CrRu2Ga2 (I4/mmm)

CrRu2Ga2 was built from CrRu2Zn2 (I4/mmm) by replacing Zn by Ga.

Our DFT code relaxed the cell in r2SCAN, with our DFT code's soft PAW datasets, plane waves to 500 eV, Gaussian smearing of 0.1 eV. That geometry also served for the hybrid HSE06 (our DFT code). A copy was also relaxed with PBEsol (our DFT code) and the machine-learned potential MACE-MPA-0.

Computing times, on virtual CPUs of a shared AMD EPYC server
Method | k-points | One run
r2SCAN (our DFT code) | 14×14×14 | 2.3 min on 2 CPUs
r2SCAN (VASP) | 14×14×14 | not given
PBEsol (our DFT code) | 14×14×14 | 2 min on 1 CPU
mBEEF (VASP) | 14×14×14 | not given
r2SCAN (our DFT code, second run) | 14×14×14 | 97 s on 1 CPU
HSE06 (our DFT code) | 13×13×13 | 2.3 min on 16 CPUs
MACE-MPA-0 | n/a | under 1 s on 1 CPU
PBEsol+DMFT (w2dynamics) | 12×12×12 | not given
One run is the wall time to compute the 5-atom cell from scratch, at fixed geometry with those k-points, plus any analysis of its bands, orbitals and charges, which differs between methods. DMFT's k-points and times are for primitive cells, which can have fewer atoms, and one run covers its bands and all the iterations of its loop.

The cell's proportions changed by 23% as it relaxed. r2SCAN tends to overstate a metal's moments. HSE06 tends to make a metal's bands too wide and its moments too large, so a GGA is often nearer to measurement. The density of states is a broadened average over interpolated bands, and can be 20% or more from the value at the Fermi level itself. Bulk CrRu2Ga2 (CrRu2Ga2) was computed with parallel spins. At its relaxed geometry under PBEsol, the lower of two antiparallel starts ends about 15 meV per magnetic atom higher, and no other order was tried. That test may not hold for r2SCAN, which finds much larger moments.

data_CrRu2Ga2
_symmetry_space_group_name_H-M 'I4/mmm'
_symmetry_Int_Tables_number 139
_cell_length_a 3.094
_cell_length_b 3.094
_cell_length_c 14.319
_cell_angle_alpha 90
_cell_angle_beta 90
_cell_angle_gamma 90
loop_
_atom_site_label
_atom_site_fract_x
_atom_site_fract_y
_atom_site_fract_z
Cr1 0 0 0
Ga1 0 0 0.196
Ru1 0 0 0.3958

Property | r2SCAN | HSE06 | PBEsol | MACE-MPA-0
Formation energy (eV/atom) | −0.172 | n/a | −0.117 | −0.124
Spin moment per atom (μB) | 0.41 | 0.46 | 0.40 | n/a
Volume per atom (Å³) | 13.71 | n/a | 13.42 | 13.87
Bulk modulus (GPa) | n/a | n/a | n/a | 186
Density of states within 0.4 eV of E_F (states/eV per atom) | 0.49 | 0.25 | 0.65 | n/a

It has no band gap in r2SCAN, and the states at the Fermi level are mainly Cr d and Ru d. It has none in HSE06 either. Dynamical mean-field theory (PBEsol+DMFT in w2dynamics; U = 4.5 eV and J = 0.7 eV on Cr d; U = 4.7 eV and J = 0.62 eV on Ru d) describes the paramagnet at 600 K. Such results depend on U and J. The paramagnet is a metal whose carriers scatter strongly off the large moments of Cr, so no mass enhancement is given. It has unscreened d moments of up to 2.2 μB.

At 0 K, PBEsol finds no imaginary vibration at the zone centre.